Crystal record: InYO2 (Cccm)

This crystal was derived from InBiS2 (C2/c) by replacing S by Se, then replacing Bi by Y, then replacing Se by O.

Structure relaxed by r2SCAN in the program VASP. Relaxed separately: PBEsol (GPAW) and the machine-learned potential MACE-MPA-0.

Computing times, on virtual CPUs of a shared Intel Xeon server
Method | k-points | One run
r2SCAN (VASP) | 13×13×13 | not given
r2SCAN (GPAW) | 13×13×13 | 91 min on 8 CPUs
PBEsol (GPAW) | 13×13×13 | 25 min on 8 CPUs
MACE-MPA-0 | n/a | under 1 s on 1 CPU
One run is the wall time to compute the 8-atom cell from scratch, at fixed geometry with those k-points, plus any analysis of its bands, orbitals and charges, which differs between methods.

A machine-learned potential finds that this structure, once disturbed, distorts and gains at least 460 meV per atom. The density of states is a broadened average over interpolated bands, and can be 20% or more from the value at the Fermi level itself.

data_InYO2
_symmetry_space_group_name_H-M 'Cccm'
_symmetry_Int_Tables_number 66
_cell_length_a 2.968
_cell_length_b 13.458
_cell_length_c 5.93
_cell_angle_alpha 90
_cell_angle_beta 90
_cell_angle_gamma 90
loop_
_atom_site_label
_atom_site_fract_x
_atom_site_fract_y
_atom_site_fract_z
O1 0 0.4098 0.25
In1 0.25 0.75 0
Y1 0 0 0

Method | Formation energy (eV/atom) | Volume per atom (Å³) | Density of states at E_F (states/eV per atom)
r2SCAN | −2.152 | 14.80 | 0.07
PBEsol | −1.992 | 14.40 | 0.16
MACE-MPA-0 | −2.064 | 14.84 | n/a

It has no band gap in r2SCAN.

At 0 K, MACE-MPA-0 finds it unstable against strain.